Monoclinic Pt4SSe7 from first principles

The starting structure is that of PtSe2 (P-3m1), with 1/8 of the Se replaced by S in one ordered arrangement.

We optimised the atoms and lattice with plane-wave PBE+D3(BJ), keeping the symmetry.

Computing times, on virtual CPUs of a shared Intel Xeon (Granite Rapids) server
Method | k-points | One run
PBE+D3(BJ) | 7×5×5 | 2.1 min on 4 CPUs
r2SCAN | 7×5×5 | 3 min on 2 CPUs
One run is the wall time to compute the 12-atom cell from scratch, at fixed geometry with those k-points, plus any analysis of its bands, orbitals and charges, which differs between methods.

The density of states is a broadened average over interpolated bands, and can be 20% or more from the value at the Fermi level itself. The formation energy's elemental references include the S8 molecule.

data_Pt4SSe7
_symmetry_space_group_name_H-M 'Pm'
_symmetry_Int_Tables_number 6
_cell_length_a 4.816
_cell_length_b 7.492
_cell_length_c 6.491
_cell_angle_alpha 90
_cell_angle_beta 90.03
_cell_angle_gamma 90
loop_
_atom_site_label
_atom_site_fract_x
_atom_site_fract_y
_atom_site_fract_z
S1 0.2415 0 0.833
Se1 0.7301 0.2508 0.6663
Se2 0.2696 0.5 0.8323
Se3 0.7351 0 0.1705
Se4 0.2704 0.2487 0.3344
Se5 0.7435 0.5 0.163
Pt1 0.0034 0.2463 0.9978
Pt2 0.0008 0 0.5048
Pt3 0.0019 0.5 0.4996

Method | Formation energy (eV/atom) | Volume per atom (Å³) | Density of states within 0.4 eV of E_F (states/eV per atom)
PBE+D3(BJ) | −0.388 | 19.52 | 0.24

It has no band gap in PBE+D3(BJ), and the states at the Fermi level are mainly Se p and Pt d.